Relaxed structures: Ta2Mo2SSe7

In Ta2Mo2SSe7, one Se atom in 14 (site 4 of 7) was replaced by Te, I or Bi. All runs used one cell of 24 atoms, in which the atoms and the lattice relaxed.

Ta2Mo2SSe7 (Pm), relaxed in r2SCAN+D3(BJ):
{"group": "Pm", "cell": {"a": 5.835, "b": 3.366, "c": 12.799, "beta": 90.07}, "sites": [["Mo", "1a", 0.8266, 0, 0.7531], ["Mo", "1b", 0.6635, 0.5, 0.2488], ["S", "1b", 0.6717, 0.5, 0.8704], ["Se", "1a", 0.1617, 0, 0.8824], ["Se", "1a", 0.1632, 0, 0.6257], ["Se", "1a", 0.829, 0, 0.1205], ["Se", "1a", 0.8303, 0, 0.3767], ["Se", "1b", 0.3356, 0.5, 0.118], ["Se", "1b", 0.3357, 0.5, 0.3795], ["Se", "1b", 0.6708, 0.5, 0.6215], ["Ta", "1a", 0.1707, 0, 0.2487], ["Ta", "1b", 0.3413, 0.5, 0.7546]]}

Ta2Mo2SSe7 (Pm), relaxed in rVV10:
{"group": "Pm", "cell": {"a": 5.923, "b": 3.416, "c": 12.919, "beta": 90.11}, "sites": [["Mo", "1a", 0.6653, 0, 0.249], ["Mo", "1b", 0.8267, 0.5, 0.7531], ["S", "1a", 0.6718, 0, 0.8709], ["Se", "1a", 0.3357, 0, 0.1173], ["Se", "1a", 0.3359, 0, 0.3806], ["Se", "1a", 0.6706, 0, 0.6201], ["Se", "1b", 0.1621, 0.5, 0.8838], ["Se", "1b", 0.1633, 0.5, 0.6243], ["Se", "1b", 0.8286, 0.5, 0.1188], ["Se", "1b", 0.8303, 0.5, 0.3787], ["Ta", "1a", 0.3414, 0, 0.7547], ["Ta", "1b", 0.1683, 0.5, 0.2489]]}

Ta2Mo2SSe7 (Pm), relaxed in HSE06+D3(BJ):
{"group": "Pm", "cell": {"a": 5.719, "b": 3.304, "c": 12.301, "beta": 90.02}, "sites": [["Mo", "1a", 0.6592, 0, 0.2493], ["Mo", "1b", 0.8258, 0.5, 0.7527], ["S", "1a", 0.6723, 0, 0.8755], ["Se", "1a", 0.3357, 0, 0.3869], ["Se", "1a", 0.3366, 0, 0.1115], ["Se", "1a", 0.6718, 0, 0.6159], ["Se", "1b", 0.16, 0.5, 0.887], ["Se", "1b", 0.1621, 0.5, 0.6198], ["Se", "1b", 0.8291, 0.5, 0.1168], ["Se", "1b", 0.8301, 0.5, 0.3812], ["Ta", "1a", 0.3415, 0, 0.7541], ["Ta", "1b", 0.1758, 0.5, 0.2492]]}

Te substituting for Se (site 4 of 7) in Ta2Mo2SSe7 (Pm), 1 in 14, relaxed in r2SCAN+D3(BJ):
24
Lattice="0 -6.761 0 5.8552 -3.3805 -0.0127 -0.0268 3.3805 12.9549" pbc="T T T"
Te 4.909 -5.071 1.382
Se 4.889 -8.451 1.535
S 1.921 -6.731 1.774
S 1.921 -3.41 1.774
Ta 3.872 -6.844 3.241
Ta 3.872 -3.297 3.241
Mo 1.062 -1.69 3.248
Mo 0.938 -5.071 3.265
Se 4.897 -5.071 4.809
Se 1.918 -3.406 4.927
Se 4.89 -1.69 4.945
Se 1.918 0.026 4.927
Se 3.866 -6.759 8.019
Se 3.866 -3.383 8.019
Se 0.97 -1.69 8.045
Se 0.972 -5.071 8.062
Ta 4.848 -5.071 9.683
Mo 1.941 -3.367 9.686
Ta 4.836 -1.69 9.683
Mo 1.941 -0.014 9.686
Se 3.866 -3.383 11.348
Se 0.979 -1.69 11.341
Se 3.866 0.003 11.348
Se 0.985 1.69 11.32

Te substituting for Se (site 4 of 7) in Ta2Mo2SSe7 (Pm), 1 in 14, relaxed in rVV10:
24
Lattice="0 -6.8616 0 5.9431 -3.4308 -0.013 -0.0276 3.4308 13.0615" pbc="T T T"
Te 4.977 -5.146 1.373
Se 4.971 -8.577 1.552
S 1.946 -6.841 1.76
S 1.946 -3.452 1.76
Ta 3.896 -6.929 3.262
Mo 0.989 -5.146 3.287
Ta 3.896 -3.363 3.262
Mo 1.08 -1.715 3.27
Se 4.966 -5.146 4.862
Se 1.944 -3.449 4.999
Se 4.969 -1.715 4.972
Se 1.944 0.018 4.999
Se 3.926 -6.859 8.072
Se 0.989 -5.146 8.107
Se 3.926 -3.433 8.072
Se 0.987 -1.715 8.09
Ta 4.934 -5.146 9.765
Mo 1.965 -3.417 9.768
Ta 4.92 -1.715 9.766
Mo 1.965 -0.013 9.768
Se 1.003 1.715 11.44
Se 3.925 -3.434 11.459
Se 0.996 -1.715 11.463
Se 3.925 0.003 11.459

Te substituting for Se (site 4 of 7) in Ta2Mo2SSe7 (Pm), 1 in 14, relaxed in HSE06+D3(BJ):
24
Lattice="0 -6.632 0 5.7314 -3.316 -0.0121 -0.026 3.316 12.4651" pbc="T T T"
Te 4.815 -4.974 1.268
Se 4.778 -8.29 1.383
S 1.88 -6.599 1.651
S 1.88 -3.349 1.651
Ta 3.82 -6.72 3.12
Mo 0.89 -4.974 3.133
Ta 3.82 -3.228 3.12
Mo 1.032 -1.658 3.128
Se 4.804 -4.974 4.708
Se 1.877 -3.35 4.786
Se 4.787 -1.658 4.849
Se 1.877 0.034 4.786
Se 0.955 -1.658 7.635
Se 3.771 -6.627 7.661
Se 0.962 -4.974 7.696
Se 3.771 -3.321 7.661
Ta 4.841 -4.974 9.319
Mo 1.865 -3.317 9.319
Ta 4.695 -1.658 9.318
Mo 1.865 0.001 9.319
Se 3.768 -3.321 10.975
Se 0.966 -1.658 11.023
Se 3.768 0.005 10.975
Se 0.978 1.658 10.951

I substituting for Se (site 4 of 7) in Ta2Mo2SSe7 (Pm), 1 in 14, relaxed in r2SCAN+D3(BJ):
24
Lattice="0 -6.7485 0 5.8504 -3.3742 -0.0094 -0.0198 3.3742 13.0004" pbc="T T T"
I 4.902 -5.061 1.357
Se 4.899 -8.436 1.592
S 1.933 -6.732 1.791
S 1.933 -3.39 1.791
Ta 3.851 -6.811 3.279
Mo 0.979 -5.061 3.293
Ta 3.851 -3.312 3.279
Mo 1.05 -1.687 3.269
Se 4.892 -5.061 4.843
Se 1.924 -3.375 4.962
Se 4.89 -1.687 4.955
Se 1.924 0.001 4.962
Se 3.867 -6.747 8.046
Se 3.867 -3.376 8.046
Se 0.974 -5.061 8.082
Se 0.972 -1.687 8.062
Ta 4.856 -5.061 9.707
Mo 1.938 -3.359 9.707
Ta 4.837 -1.687 9.71
Mo 1.938 -0.015 9.707
Se 0.989 1.687 11.342
Se 3.862 -3.382 11.371
Se 0.981 -1.687 11.369
Se 3.862 0.007 11.371

I substituting for Se (site 4 of 7) in Ta2Mo2SSe7 (Pm), 1 in 14, relaxed in rVV10:
24
Lattice="0 -6.8483 0 5.9377 -3.4241 -0.0104 -0.022 3.4241 13.121" pbc="T T T"
I 4.973 -5.136 1.35
Se 4.971 -8.56 1.583
S 1.961 -6.831 1.79
S 1.961 -3.441 1.79
Ta 3.9 -6.915 3.303
Mo 0.996 -5.136 3.317
Ta 3.9 -3.358 3.303
Mo 1.072 -1.712 3.292
Se 4.964 -5.136 4.895
Se 1.951 -3.425 5.025
Se 4.963 -1.712 5.013
Se 1.951 0.001 5.025
Se 3.923 -6.847 8.109
Se 0.987 -5.136 8.139
Se 3.923 -3.426 8.109
Se 0.986 -1.712 8.119
Ta 4.936 -5.136 9.801
Mo 1.96 -3.409 9.801
Ta 4.917 -1.712 9.804
Mo 1.96 -0.015 9.801
Se 3.917 -3.432 11.493
Se 0.995 -1.712 11.502
Se 3.917 0.008 11.493
Se 1.005 1.712 11.474

I substituting for Se (site 4 of 7) in Ta2Mo2SSe7 (Pm), 1 in 14, relaxed in HSE06+D3(BJ):
24
Lattice="0 -6.6092 0 5.7358 -3.3046 -0.0109 -0.0235 3.3046 12.5012" pbc="T T T"
I 4.813 -4.957 1.257
Se 4.801 -8.262 1.439
S 1.89 -6.59 1.652
S 1.89 -3.324 1.652
Ta 3.786 -6.678 3.149
Ta 3.786 -3.236 3.149
Mo 1.027 -1.652 3.143
Mo 0.944 -4.957 3.154
Se 4.803 -4.957 4.735
Se 1.88 -3.314 4.822
Se 4.799 -1.652 4.841
Se 1.88 0.01 4.822
Se 3.779 -6.605 7.675
Se 0.961 -4.957 7.717
Se 3.779 -3.309 7.675
Se 0.956 -1.652 7.657
Ta 4.837 -4.957 9.337
Mo 1.876 -3.302 9.335
Ta 4.698 -1.652 9.339
Mo 1.876 -0.002 9.335
Se 3.77 -3.316 10.998
Se 0.967 -1.652 11.037
Se 3.77 0.011 10.998
Se 0.981 1.652 10.963

Bi substituting for Se (site 4 of 7) in Ta2Mo2SSe7 (Pm), 1 in 14, relaxed in r2SCAN+D3(BJ):
24
Lattice="0 -6.6367 0 5.8236 -3.3183 -0.0431 -0.0925 3.3183 13.1653" pbc="T T T"
Bi 4.849 -4.978 1.019
Se 4.822 -8.296 1.601
S 1.85 -6.631 1.854
S 1.85 -3.324 1.854
Ta 3.798 -6.565 3.348
Mo 0.94 -4.978 3.337
Ta 3.798 -3.39 3.348
Mo 0.886 -1.659 3.365
Se 4.821 -4.978 5.034
Se 1.877 -3.299 5.021
Se 4.804 -1.659 4.961
Se 1.877 -0.019 5.021
Se 3.818 -6.634 8.129
Se 3.818 -3.321 8.129
Se 0.942 -1.659 8.147
Se 0.947 -4.978 8.175
Ta 4.845 -4.978 9.793
Mo 1.902 -3.295 9.816
Ta 4.818 -1.659 9.788
Mo 1.902 -0.024 9.816
Se 3.836 -3.321 11.466
Se 0.965 -1.659 11.51
Se 3.836 0.002 11.466
Se 0.974 1.659 11.469

Bi substituting for Se (site 4 of 7) in Ta2Mo2SSe7 (Pm), 1 in 14, relaxed in rVV10:
24
Lattice="0 -6.7388 0 5.9092 -3.3694 -0.0433 -0.0931 3.3694 13.3307" pbc="T T T"
Bi 4.915 -5.054 1.012
Se 4.897 -8.424 1.612
S 1.881 -6.735 1.879
S 1.881 -3.373 1.879
Ta 3.858 -6.664 3.392
Mo 0.958 -5.054 3.381
Ta 3.858 -3.444 3.392
Mo 0.9 -1.685 3.411
Se 4.877 -1.685 5.036
Se 4.895 -5.054 5.117
Se 1.908 -3.35 5.101
Se 1.908 -0.019 5.101
Se 3.872 -6.737 8.217
Se 3.872 -3.371 8.217
Se 0.955 -1.685 8.231
Se 0.958 -5.054 8.257
Ta 4.918 -5.054 9.91
Mo 1.923 -3.347 9.935
Ta 4.894 -1.685 9.908
Mo 1.923 -0.022 9.935
Se 3.889 -3.375 11.615
Se 3.889 0.005 11.615
Se 0.989 1.685 11.628
Se 0.977 -1.685 11.666

Bi substituting for Se (site 4 of 7) in Ta2Mo2SSe7 (Pm), 1 in 14, relaxed in HSE06+D3(BJ):
24
Lattice="0 -6.4933 0 5.6871 -3.2467 -0.0337 -0.0725 3.2467 12.7137" pbc="T T T"
Bi 4.769 -4.87 0.875
Se 4.731 -8.117 1.478
S 1.818 -6.488 1.732
S 1.818 -3.252 1.732
Ta 3.734 -6.443 3.25
Mo 0.92 -4.87 3.228
Ta 3.734 -3.297 3.25
Mo 0.861 -1.623 3.263
Se 1.838 -3.228 4.913
Se 4.705 -1.623 4.894
Se 1.838 -0.018 4.913
Se 4.716 -4.87 4.952
Se 3.728 -6.489 7.788
Se 0.931 -4.87 7.846
Se 3.728 -3.251 7.788
Se 0.935 -1.623 7.779
Ta 4.788 -4.87 9.459
Mo 1.851 -3.219 9.477
Ta 4.676 -1.623 9.458
Mo 1.851 -0.028 9.477
Se 3.737 -3.257 11.14
Se 3.737 0.011 11.14
Se 0.973 1.623 11.122
Se 0.955 -1.623 11.207
